Relaxed structures: Ca2Rh

One point defect at a time was put into Ca2Rh: Ca vacancy; Rh vacancy. The perfect cell has 24 atoms. Its lattice was held, and the atoms relaxed.

A neutral Ca vacancy in Ca2Rh (I4/mcm), 24-atom cell, relaxed in r2SCAN:
{"group": "Imm2", "cell": {"a": 9.914, "b": 12.537, "c": 9.914}, "sites": [["Ca", "2a", 0, 0, 0.2067], ["Ca", "2a", 0, 0, 0.8262], ["Ca", "2b", 0, 0.5, 0.8253], ["Ca", "4c", 0.1836, 0.5, 0.503], ["Ca", "4c", 0.1958, 0, 0.5113], ["Ca", "4d", 0, 0.2491, 0.6799], ["Ca", "4d", 0, 0.2867, 0.2892], ["Ca", "8e", 0.191, 0.2465, 0.9926], ["Rh", "8e", 0.237, 0.1225, 0.7542], ["Rh", "8e", 0.2481, 0.373, 0.7511]]}

A neutral Ca vacancy in Ca2Rh (I4/mcm), 24-atom cell, relaxed in PBEsol:
{"group": "Imm2", "cell": {"a": 9.818, "b": 12.309, "c": 9.818}, "sites": [["Ca", "2a", 0, 0, 0.2025], ["Ca", "2a", 0, 0, 0.8282], ["Ca", "2b", 0, 0.5, 0.8306], ["Ca", "4c", 0.1816, 0.5, 0.5032], ["Ca", "4c", 0.1909, 0, 0.509], ["Ca", "4d", 0, 0.2493, 0.6774], ["Ca", "4d", 0, 0.2857, 0.2919], ["Ca", "8e", 0.1882, 0.2469, 0.9935], ["Rh", "8e", 0.2371, 0.1221, 0.7535], ["Rh", "8e", 0.2484, 0.3732, 0.751]]}

A neutral Rh vacancy in Ca2Rh (I4/mcm), 24-atom cell, relaxed in r2SCAN:
{"group": "I422", "cell": {"a": 9.914, "c": 12.537}, "sites": [["Ca", "16k", 0.062, 0.2567, 0.3685], ["Ca", "16k", 0.0691, 0.2499, 0.8779], ["Rh", "2a", 0, 0, 0], ["Rh", "4c", 0, 0.5, 0], ["Rh", "4d", 0, 0.5, 0.25], ["Rh", "4e", 0, 0, 0.24]]}

A neutral Rh vacancy in Ca2Rh (I4/mcm), 24-atom cell, relaxed in PBEsol:
{"group": "I422", "cell": {"a": 9.818, "c": 12.309}, "sites": [["Ca", "16k", 0.0642, 0.256, 0.3687], ["Ca", "16k", 0.0711, 0.2502, 0.8779], ["Rh", "2a", 0, 0, 0], ["Rh", "4c", 0, 0.5, 0], ["Rh", "4d", 0, 0.5, 0.25], ["Rh", "4e", 0, 0, 0.2402]]}
